Crystal record: InGa4As5 (I-4m2)

The starting structure is that of GaAs (F-43m), with 1/5 of the Ga replaced by In in one ordered arrangement.

How was it computed?
The geometry is from PBEsol (VASP, 450 eV cutoff) under symmetry constraints. Single-point runs followed with r2SCAN+D3(BJ) (VASP). Values from the machine-learned potential SevenNet-l3i5 follow a separate relaxation.

Computing times, on virtual CPUs of a shared server
Method | k-points | One run
PBEsol (VASP) | 7×7×7 | 5 min on 1 CPU
r2SCAN+D3(BJ) (VASP) | 7×7×7 | 9.9 min on 2 CPUs
SevenNet-l3i5 | n/a | under 1 s on 1 CPU
One run is the wall time to compute the 10-atom cell from scratch, at fixed geometry with those k-points, plus any analysis of its bands, orbitals and charges, which differs between methods.

What does the calculation predict?
Property | PBEsol | SevenNet-l3i5 | r2SCAN+D3(BJ)
Band gap (eV) | 0.14 | n/a | 0.66
Formation energy (eV/atom) | −0.278 | −0.318 | n/a
Volume per atom (Å³) | 23.73 | 24.93 | n/a
Bulk modulus (GPa) | 66 | 57 | n/a

The PBEsol gap is so narrow that the bands may be crossed or inverted.

What is known of its stability?
At 0 K, PBEsol finds no imaginary vibration at the zone centre.

Where are the atoms?
data_InGa4As5
_symmetry_space_group_name_H-M 'I-4m2'
_symmetry_Int_Tables_number 119
_cell_length_a 4.06
_cell_length_b 4.06
_cell_length_c 28.793
_cell_angle_alpha 90
_cell_angle_beta 90
_cell_angle_gamma 90
loop_
_atom_site_label
_atom_site_fract_x
_atom_site_fract_y
_atom_site_fract_z
Ga1 0 0 0.2015
Ga2 0 0 0.3955
As1 0 0.5 0.153
As2 0.5 0 0.0564
As3 0.5 0 0.25
In1 0 0 0